Relaxed structures: In3P2As

In In3P2As, every As atom was replaced by N or Sb. Each began in the structure of In3P2As, and the atoms and the lattice relaxed within its symmetry.

In3P2As (Imm2), relaxed in r2SCAN (our DFT code):
{"group": "Imm2", "cell": {"a": 4.224, "b": 12.671, "c": 5.972}, "sites": [["As", "2a", 0, 0, 0.2487], ["In", "2b", 0, 0.5, 0.01], ["In", "4d", 0, 0.1705, 0.995], ["P", "4d", 0, 0.3326, 0.2506]]}

In3P2As (Imm2), relaxed in optB88-vdW (SIESTA):
{"group": "Imm2", "cell": {"a": 4.29, "b": 12.872, "c": 6.066}, "sites": [["As", "2a", 0, 0, 0.2487], ["In", "2b", 0, 0.5, 0.0098], ["In", "4d", 0, 0.1705, 0.9952], ["P", "4d", 0, 0.3327, 0.2506]]}

In3P2N (Imm2), relaxed in r2SCAN (our DFT code):
{"group": "Imm2", "cell": {"a": 3.954, "b": 11.956, "c": 5.557}, "sites": [["In", "2b", 0, 0.5, 0.0477], ["In", "4d", 0, 0.1484, 0.9736], ["N", "2a", 0, 0, 0.7475], ["P", "4d", 0, 0.3364, 0.7539]]}

In3P2N (Imm2), relaxed in optB88-vdW (SIESTA):
{"group": "Imm2", "cell": {"a": 4.025, "b": 12.144, "c": 5.65}, "sites": [["In", "2b", 0, 0.5, 0.0459], ["In", "4d", 0, 0.1482, 0.9749], ["N", "2a", 0, 0, 0.7469], ["P", "4d", 0, 0.3359, 0.7537]]}

In3P2Sb (Imm2), relaxed in r2SCAN (our DFT code):
{"group": "Imm2", "cell": {"a": 4.324, "b": 12.979, "c": 6.115}, "sites": [["In", "2b", 0, 0.5, 0.967], ["In", "4d", 0, 0.1785, 0.0159], ["P", "4d", 0, 0.3308, 0.7491], ["Sb", "2a", 0, 0, 0.753]]}

In3P2Sb (Imm2), relaxed in optB88-vdW (SIESTA):
{"group": "Imm2", "cell": {"a": 4.39, "b": 13.177, "c": 6.209}, "sites": [["In", "2b", 0, 0.5, 0.9683], ["In", "4d", 0, 0.1783, 0.0152], ["P", "4d", 0, 0.331, 0.749], ["Sb", "2a", 0, 0, 0.7533]]}

In3P2Sb (Imm2), held on the lattice of In3P2As, relaxed in r2SCAN (our DFT code):
{"group": "Imm2", "cell": {"a": 4.224, "b": 12.671, "c": 5.972}, "sites": [["In", "2b", 0, 0.5, 0.034], ["In", "4d", 0, 0.1788, 0.9834], ["P", "4d", 0, 0.3307, 0.2517], ["Sb", "2a", 0, 0, 0.2457]]}

In3P2Sb (Imm2), held on the lattice of In3P2As, relaxed in PBEsol (our DFT code):
{"group": "Imm2", "cell": {"a": 4.205, "b": 12.615, "c": 5.944}, "sites": [["In", "2b", 0, 0.5, 0.0341], ["In", "4d", 0, 0.1791, 0.9833], ["P", "4d", 0, 0.3308, 0.252], ["Sb", "2a", 0, 0, 0.2452]]}

In3P2Sb (Imm2), held on the lattice of In3P2As, relaxed in optB88-vdW (SIESTA):
{"group": "Imm2", "cell": {"a": 4.29, "b": 12.873, "c": 6.066}, "sites": [["In", "2b", 0, 0.5, 0.9676], ["In", "4d", 0, 0.1786, 0.0157], ["P", "4d", 0, 0.3309, 0.7482], ["Sb", "2a", 0, 0, 0.7545]]}
